Orthorhombic K2VF7 from first principles

The starting structure is that of Rb2TaF7 (Pmmn), with Ta replaced by V, and Rb replaced by K.

Method
VASP relaxed the atoms and the lattice in PBE+U, with PBE PAW potentials (F, K_sv, V_pv), a 520 eV cutoff, Gaussian smearing of 0.05 eV, U = 3.25 eV on V d and 4×4×2 k-points along the computed cell's own vectors. r2SCAN was run once at that geometry, with no U, from the same starting spins. The spins are collinear and spin–orbit coupling is left out, so no moment has an orbital part. An atom's moment is the part within a sphere round it, so the atoms' moments needn't add up to the cell's.

Computing times, on virtual CPUs of a shared server
Method | k-points | Work | Runs | Total CPU time
PBE+U (VASP) | 4×4×2 | 1 cell of 20 atoms, relaxed | 3 | 2.2 h
r2SCAN (VASP) | 4×4×2 | 1 cell of 20 atoms, fixed geometry | 1 | 1.9 h
A total includes any relaxation, mostly from another method's geometry, and further runs for band edges, spin states, other properties or references, whose cells and meshes can differ.

The PBE+U formation energy is against the pure elements, each relaxed by the same method but with no U on V. It includes the fitted corrections of Wang et al. (2021) that the Materials Project uses: −0.462 eV for each F and −1.700 eV for each V. In a test on known compounds, such values lay typically 0.05 eV per atom from measured enthalpies, and over 0.18 in one case of ten. It doesn't show whether the crystal is stable against other compounds.

Structure
The crystal is orthorhombic, Pmmn (No. 59, origin choice 1), with a = 5.728 Å, b = 5.770 Å, c = 9.975 Å. These and the sites are of the conventional cell, and the computed one has 20 atoms.

Element | Site | Position | Spin moment in PBE+U (μB) | Spin moment in r2SCAN (μB)
F | 8g | 0.2627, 0.2127, 0.2029 | 0.00 | 0.00
F | 2b | 1/2, 0, 0.0473 | 0.00 | 0.00
F | 4e | 0, 0.3015, 0.6051 | 0.00 | 0.00
K | 2b | 0, 1/2, 0.3583 | 0.00 | 0.00
K | 2a | 0, 0, 0.9953 | 0.00 | 0.00
V | 2b | 1/2, 0, 0.2448 | 0.00 | 0.00

Results
Property | Method and value
Net spin moment of the 20-atom cell | PBE+U gives 0.00 μB, r2SCAN gives 0.00 μB
Formation energy | PBE+U gives −2.975 eV/atom
Volume | PBE+U gives 16.49 Å³ per atom

In PBE+U the state given has no atom with a moment of 0.1 μB or more, and a gap at the computed k-points. Its spins started with sizes of 3 μB on V. The crystal was first relaxed from a start with parallel spins, and one other pattern of signs was then tried at that geometry. That ended with much the same moments as the first. An order that wasn't tried may lie lower. The relaxation kept the symmetry of the atoms and their starting spins. Any distortions of under 0.02 Å were then averaged out.